Relaxed structures: Ta2NbWRu4

Hydrostatic pressure was applied to Ta2NbWRu4. The atoms and the lattice relaxed at each pressure.

Ta2NbWRu4 (P4mm), unstable to distortion according to a learned potential, relaxed in PBEsol (GPAW):
{"group": "P4mm", "cell": {"a": 2.968, "c": 13.915}, "sites": [["Nb", "1a", 0, 0, 0.7514], ["Ru", "1b", 0.5, 0.5, 0.1194], ["Ru", "1b", 0.5, 0.5, 0.3786], ["Ru", "1b", 0.5, 0.5, 0.6162], ["Ru", "1b", 0.5, 0.5, 0.8842], ["Ta", "1a", 0, 0, 0.0004], ["Ta", "1a", 0, 0, 0.2492], ["W", "1a", 0, 0, 0.5006]]}

Ta2NbWRu4 (P4mm), at 2 GPa, relaxed in r2SCAN (VASP):
{"group": "P4mm", "cell": {"a": 2.987, "c": 13.925}, "sites": [["Nb", "1a", 0, 0, 0.7516], ["Ru", "1b", 0.5, 0.5, 0.119], ["Ru", "1b", 0.5, 0.5, 0.3788], ["Ru", "1b", 0.5, 0.5, 0.6134], ["Ru", "1b", 0.5, 0.5, 0.8864], ["Ta", "1a", 0, 0, 0.0009], ["Ta", "1a", 0, 0, 0.2494], ["W", "1a", 0, 0, 0.5005]]}

Ta2NbWRu4 (P4mm), at 2 GPa, relaxed in PBEsol (GPAW):
{"group": "P4mm", "cell": {"a": 2.961, "c": 13.882}, "sites": [["Nb", "1a", 0, 0, 0.7514], ["Ru", "1b", 0.5, 0.5, 0.1195], ["Ru", "1b", 0.5, 0.5, 0.3784], ["Ru", "1b", 0.5, 0.5, 0.6168], ["Ru", "1b", 0.5, 0.5, 0.8838], ["Ta", "1a", 0, 0, 0.0003], ["Ta", "1a", 0, 0, 0.2492], ["W", "1a", 0, 0, 0.5005]]}

Ta2NbWRu4 (P4mm), at 4 GPa, relaxed in r2SCAN (VASP):
{"group": "P4mm", "cell": {"a": 2.979, "c": 13.892}, "sites": [["Nb", "1a", 0, 0, 0.7516], ["Ru", "1b", 0.5, 0.5, 0.1191], ["Ru", "1b", 0.5, 0.5, 0.3786], ["Ru", "1b", 0.5, 0.5, 0.614], ["Ru", "1b", 0.5, 0.5, 0.8861], ["Ta", "1a", 0, 0, 0.0008], ["Ta", "1a", 0, 0, 0.2494], ["W", "1a", 0, 0, 0.5005]]}

Ta2NbWRu4 (P4mm), at 4 GPa, relaxed in PBEsol (GPAW):
{"group": "P4mm", "cell": {"a": 2.953, "c": 13.851}, "sites": [["Nb", "1a", 0, 0, 0.7513], ["Ru", "1b", 0.5, 0.5, 0.1196], ["Ru", "1b", 0.5, 0.5, 0.3783], ["Ru", "1b", 0.5, 0.5, 0.6173], ["Ru", "1b", 0.5, 0.5, 0.8834], ["Ta", "1a", 0, 0, 0.0002], ["Ta", "1a", 0, 0, 0.2492], ["W", "1a", 0, 0, 0.5005]]}

Ta2NbWRu4 (P4mm), at 8 GPa, relaxed in r2SCAN (VASP):
{"group": "P4mm", "cell": {"a": 2.965, "c": 13.827}, "sites": [["Nb", "1a", 0, 0, 0.7515], ["Ru", "1b", 0.5, 0.5, 0.1194], ["Ru", "1b", 0.5, 0.5, 0.3781], ["Ru", "1b", 0.5, 0.5, 0.6152], ["Ru", "1b", 0.5, 0.5, 0.8854], ["Ta", "1a", 0, 0, 0.0007], ["Ta", "1a", 0, 0, 0.2494], ["W", "1a", 0, 0, 0.5004]]}

Ta2NbWRu4 (P4mm), at 8 GPa, relaxed in PBEsol (GPAW):
{"group": "P4mm", "cell": {"a": 2.94, "c": 13.792}, "sites": [["Nb", "1a", 0, 0, 0.7513], ["Ru", "1b", 0.5, 0.5, 0.1199], ["Ru", "1b", 0.5, 0.5, 0.3781], ["Ru", "1b", 0.5, 0.5, 0.6182], ["Ru", "1b", 0.5, 0.5, 0.8828], ["Ta", "1a", 0, 0, 0.0001], ["Ta", "1a", 0, 0, 0.2491], ["W", "1a", 0, 0, 0.5005]]}
